Relaxed structures: Cs2IrCl4Br2

In Cs2IrCl4Br2, a fraction x of the Br atoms was replaced by I. Every composition used one cell of 9 atoms with 2 of these sites, and the atoms and the lattice relaxed.

Cs2IrCl4Br2 (I4/mmm), spin-polarized, relaxed in PBEsol (VASP):
{"group": "I4/mmm", "cell": {"a": 7.399, "c": 9.885}, "sites": [["Br", "4e", 0, 0, 0.2495], ["Cl", "8h", 0.2224, 0.2224, 0], ["Cs", "4d", 0, 0.5, 0.25], ["Ir", "2a", 0, 0, 0]]}

Cs2IrCl4IBr (I4mm), spin-polarized, relaxed in PBEsol (VASP):
{"group": "I4mm", "cell": {"a": 7.633, "c": 9.559}, "sites": [["Br", "2a", 0, 0, 0.7403], ["Cl", "8c", 0.2161, 0.2161, 0.9983], ["Cs", "4b", 0, 0.5, 0.246], ["I", "2a", 0, 0, 0.2747], ["Ir", "2a", 0, 0, 0.9999]]}

Cs2IrCl4I2 (I4/mmm), spin-polarized, relaxed in PBEsol (VASP) (doubtful):
{"group": "I4/mmm", "cell": {"a": 7.852, "c": 9.118}, "sites": [["Cl", "8h", 0.2106, 0.2106, 0], ["Cs", "4d", 0, 0.5, 0.25], ["I", "4e", 0, 0, 0.2906], ["Ir", "2a", 0, 0, 0]]}
